Relaxed structures: Pb2O3

Hydrostatic pressure was applied to Pb2O3. The atoms and the lattice relaxed at each pressure.

Pb2O3 (P21/c), at 4 GPa, relaxed in r2SCAN:
{"group": "P2_1/c", "cell": {"a": 7.49, "b": 5.608, "c": 7.741, "beta": 113.13}, "sites": [["O", "4e", 0.0701, 0.5658, 0.8612], ["O", "4e", 0.1921, 0.0916, 0.049], ["O", "4e", 0.372, 0.6255, 0.271], ["Pb", "4e", 0.0906, 0.7457, 0.6182], ["Pb", "4e", 0.3906, 0.238, 0.3618]]}

Pb2O3 (P21/c), at 4 GPa, relaxed in PBEsol:
{"group": "P2_1/c", "cell": {"a": 7.457, "b": 5.603, "c": 7.684, "beta": 113.01}, "sites": [["O", "4e", 0.0772, 0.5606, 0.8637], ["O", "4e", 0.1923, 0.0943, 0.048], ["O", "4e", 0.3757, 0.6255, 0.2763], ["Pb", "4e", 0.0936, 0.7459, 0.6187], ["Pb", "4e", 0.3908, 0.2363, 0.3686]]}

Pb2O3 (P21/c), at 8 GPa, relaxed in r2SCAN:
{"group": "P2_1/c", "cell": {"a": 7.4, "b": 5.558, "c": 7.645, "beta": 113.19}, "sites": [["O", "4e", 0.0743, 0.5632, 0.8627], ["O", "4e", 0.1929, 0.0926, 0.0472], ["O", "4e", 0.3751, 0.6236, 0.2764], ["Pb", "4e", 0.0933, 0.7459, 0.6192], ["Pb", "4e", 0.3919, 0.2349, 0.3698]]}

Pb2O3 (P21/c), at 8 GPa, relaxed in PBEsol:
{"group": "P2_1/c", "cell": {"a": 7.367, "b": 5.553, "c": 7.604, "beta": 113.1}, "sites": [["O", "4e", 0.0803, 0.5589, 0.8648], ["O", "4e", 0.1934, 0.0946, 0.0467], ["O", "4e", 0.3784, 0.6235, 0.2801], ["Pb", "4e", 0.0955, 0.746, 0.6197], ["Pb", "4e", 0.3924, 0.2332, 0.3745]]}

Pb2O3 (P21/c), at 12 GPa, relaxed in r2SCAN:
{"group": "P2_1/c", "cell": {"a": 7.324, "b": 5.515, "c": 7.576, "beta": 113.26}, "sites": [["O", "4e", 0.0767, 0.5619, 0.8636], ["O", "4e", 0.1937, 0.0929, 0.0459], ["O", "4e", 0.3775, 0.6221, 0.2796], ["Pb", "4e", 0.095, 0.746, 0.62], ["Pb", "4e", 0.3929, 0.2325, 0.3746]]}

Pb2O3 (P21/c), at 12 GPa, relaxed in PBEsol:
{"group": "P2_1/c", "cell": {"a": 7.29, "b": 5.509, "c": 7.542, "beta": 113.19}, "sites": [["O", "4e", 0.0822, 0.558, 0.8656], ["O", "4e", 0.1945, 0.0946, 0.0457], ["O", "4e", 0.3804, 0.6219, 0.2825], ["Pb", "4e", 0.0967, 0.7462, 0.6204], ["Pb", "4e", 0.3936, 0.2306, 0.3777]]}

Pb2O3 (P21/c), at 16 GPa, relaxed in r2SCAN:
{"group": "P2_1/c", "cell": {"a": 7.256, "b": 5.477, "c": 7.522, "beta": 113.33}, "sites": [["O", "4e", 0.0783, 0.5611, 0.8642], ["O", "4e", 0.1946, 0.0929, 0.0449], ["O", "4e", 0.3794, 0.6207, 0.2818], ["Pb", "4e", 0.0962, 0.7461, 0.6206], ["Pb", "4e", 0.3938, 0.2304, 0.3774]]}

Pb2O3 (P21/c), at 16 GPa, relaxed in PBEsol:
{"group": "P2_1/c", "cell": {"a": 7.222, "b": 5.47, "c": 7.493, "beta": 113.29}, "sites": [["O", "4e", 0.0835, 0.5575, 0.8661], ["O", "4e", 0.1956, 0.0943, 0.0448], ["O", "4e", 0.3822, 0.6206, 0.2842], ["Pb", "4e", 0.0976, 0.7463, 0.621], ["Pb", "4e", 0.3947, 0.2285, 0.3795]]}
